Orthorhombic MgPtZn from first principles

MgPtZn was modelled from MgNiZn (Imma; itself made from MgCu2 by substitution) by replacing Ni by Pt.

The geometry is from PBEsol (VASP, 500 eV cutoff) under symmetry constraints. Values from the machine-learned potential SevenNet-l3i5 follow a separate relaxation.

Computing times, on virtual CPUs of a shared server
Method | k-points | One run
PBEsol (VASP) | 11×11×11 | 4.8 min on 1 CPU
SevenNet-l3i5 | n/a | under 1 s on 1 CPU
One run is the wall time to compute the 6-atom cell from scratch, at fixed geometry with those k-points, plus any analysis of its bands, orbitals and charges, which differs between methods.

The density of states is a broadened average over interpolated bands, and can be 20% or more from the value at the Fermi level itself.

The crystal is orthorhombic (Imma). Its primitive cell in fractional coordinates:
a, b, c = 5.102, 5.102, 5.102 Å; α, β, γ = 121.84°, 114.99°, 92.86°
Mg 0.1159 0.3659 0.75
Mg 0.8841 0.6341 0.25
Pt 0 0 0
Pt 0.5 0 0.5
Zn 0.5 0.5 0.5
Zn 0.5 0 0

At 0 K, SevenNet-l3i5 finds no imaginary vibration in a supercell of 48 atoms.

Formation energy (eV/atom): PBEsol gives −0.627, SevenNet-l3i5 gives −0.670
Volume per atom (Å³): PBEsol gives 15.93, SevenNet-l3i5 gives 16.63
Bulk modulus (GPa): SevenNet-l3i5 gives 121
Density of states at E_F (states/eV per atom): PBEsol gives 0.31

It has no band gap in PBEsol.